Crystal record: SrNiSO6 (P312)

This crystal was modelled from SrNiTeO6 (P312) by replacing Te by S.

r2SCAN: meta-GGA DFT (VASP), gave the structure
G0W0@PBE: many-body GW (ABINIT), at the r2SCAN geometry
PBEsol: plane-wave DFT (VASP), relaxed for itself

Computing times, on virtual CPUs of a shared AMD EPYC server
Method | k-points | One run
r2SCAN (VASP) | 6×6×4 | not given
PBEsol (VASP) | 6×6×4 | not given
MS1 (VASP) | 6×6×4 | not given
revTPSS (VASP) | 6×6×4 | not given
DD-RSH-CAM (VASP) | 3×3×3 | not given
HSE06 (VASP) | 4×4×3 | not given
G0W0@PBE (ABINIT) | 3×3×2 | 28 min on 8 CPUs
evGW0@r2SCAN (VASP) | 3×3×2 | not given
RPA@r2SCAN (VASP) | n/a | not given
PBEsol+DMFT (w2dynamics) | 12×12×8 | not given
One run is the wall time to compute the 9-atom cell from scratch, at fixed geometry with those k-points, plus any analysis of its bands, orbitals and charges, which differs between methods. One run of DD-RSH-CAM (VASP) leaves out the run for its permittivity. Semilocal runs correct the energies, forces and stresses of HSE06 (VASP) for a coarse k-mesh, and a single run's time leaves them out. The RPA's time for a cell covers about twenty starts of its program, on the primitive cell and several k-meshes, which count as one run. DMFT's k-points and times are for primitive cells, which can have fewer atoms, and one run covers its bands and all the iterations of its loop.

The G0W0@PBE gap is rough, as its k-mesh is coarse. The properties listed below are for a state with no moment on Ni. The formation energy's elemental references include the S8 molecule.

The crystal is trigonal (P312). Its primitive cell in POSCAR format:
SrNiSO6
1.0
4.7066 0 0
-2.3533 4.076 0
0 0 5.3795
O Ni Sr S
6 1 1 1
Direct
0.9677 0.3632 0.6791
0.6368 0.6046 0.6791
0.3954 0.0323 0.6791
0.6368 0.0323 0.3209
0.3954 0.3632 0.3209
0.9677 0.6046 0.3209
0.3333 0.6667 0.5
0 0 0
0.6667 0.3333 0.5

Band gap (eV): r2SCAN gives 1.54, G0W0@PBE gives 2.40, PBEsol gives 1.12
Formation energy (eV/atom): r2SCAN gives −1.614, PBEsol gives −1.563
Volume per atom (Å³): r2SCAN gives 11.47, PBEsol gives 11.40
Bulk modulus (GPa): r2SCAN gives 132, PBEsol gives 128

In r2SCAN the gap is nearly direct; the valence edge is mainly O p and Ni d; the conduction edge is mainly Ni d and O p. The self-consistent evGW0@r2SCAN in the program VASP gives a band gap of 3.23 eV. The hybrid DD-RSH-CAM in the program VASP disagrees on the band gap, giving 3.86 eV. The hybrid HSE06 in the program VASP disagrees on the band gap, giving 3.07 eV. Dynamical mean-field theory (PBEsol+DMFT in w2dynamics; U = 8.9 eV and J = 0.93 eV on Ni d; a static U of 8 eV on O p and 3 eV on S p) describes the paramagnet at 600 K. Such results depend on U and J, and a gap is typically 0.6 eV off. The paramagnet is an insulator, whose states are 45% Ni d just below the gap and 43% just above. It has a gap of about 1.7 eV and no large unscreened d moment.

At 0 K, PBEsol finds no imaginary vibration at the zone centre. The RPA's numerical error is about 5 meV per atom in a crystal with a clear gap and 15 in one without, or at times three times that, so it doesn't resolve smaller differences. Its formation energies count from magnetic elements whose own energies can be 0.1 to 0.2 eV per atom off. In RPA@r2SCAN (VASP), at the r2SCAN geometry, this crystal's formation energy from the elements is −1.509 eV/atom.